Relaxed structures: Li5CdAg6Sn4

A uniaxial stress strained Li5CdAg6Sn4 along [001]. Positive strain is tensile. Indices refer to the conventional cell of the ordered crystal (Fmm2). The atoms and the rest of the lattice relaxed, so that the only stress is the imposed one.

Li5CdAg6Sn4 (Fmm2), -1% uniaxial strain along [001], relaxed in PBE (VASP):
{"group": "Fmm2", "cell": {"a": 9.523, "b": 12.196, "c": 10.381}, "sites": [["Ag", "8b", 0.25, 0.25, 0.4121], ["Ag", "16e", 0.2442, 0.1243, 0.1712], ["Cd", "4a", 0, 0, 0.5834], ["Li", "4a", 0, 0, 0.0835], ["Li", "8c", 0, 0.127, 0.3357], ["Li", "8c", 0, 0.1312, 0.8319], ["Sn", "8c", 0, 0.2473, 0.0831], ["Sn", "8d", 0.243, 0, 0.9112]]}

Li5CdAg6Sn4 (Fmm2), -2% uniaxial strain along [001], relaxed in PBE (VASP):
{"group": "Fmm2", "cell": {"a": 9.543, "b": 12.252, "c": 10.276}, "sites": [["Ag", "8b", 0.25, 0.25, 0.4116], ["Ag", "16e", 0.244, 0.1243, 0.1701], ["Cd", "4a", 0, 0, 0.584], ["Li", "4a", 0, 0, 0.0843], ["Li", "8c", 0, 0.1271, 0.3363], ["Li", "8c", 0, 0.1313, 0.8329], ["Sn", "8c", 0, 0.2477, 0.084], ["Sn", "8d", 0.243, 0, 0.9108]]}

Li5CdAg6Sn4 (Fmm2), -3% uniaxial strain along [001], relaxed in PBE (VASP):
{"group": "Fmm2", "cell": {"a": 9.564, "b": 12.313, "c": 10.171}, "sites": [["Ag", "8b", 0.25, 0.25, 0.4109], ["Ag", "16e", 0.2438, 0.1243, 0.1689], ["Cd", "4a", 0, 0, 0.5847], ["Li", "4a", 0, 0, 0.0852], ["Li", "8c", 0, 0.1273, 0.3369], ["Li", "8c", 0, 0.1314, 0.8341], ["Sn", "8c", 0, 0.248, 0.0849], ["Sn", "8d", 0.243, 0, 0.9104]]}

Li5CdAg6Sn4 (Fmm2), -3% uniaxial strain along [001], other dimensions held, relaxed in PBE (VASP):
{"group": "Fmm2", "cell": {"a": 9.5, "b": 12.145, "c": 10.171}, "sites": [["Ag", "8b", 0.25, 0.25, 0.4112], ["Ag", "16e", 0.2436, 0.1241, 0.1697], ["Cd", "4a", 0, 0, 0.5845], ["Li", "4a", 0, 0, 0.0845], ["Li", "8c", 0, 0.1267, 0.3364], ["Li", "8c", 0, 0.1312, 0.8333], ["Sn", "8c", 0, 0.2477, 0.0843], ["Sn", "8d", 0.2425, 0, 0.9111]]}
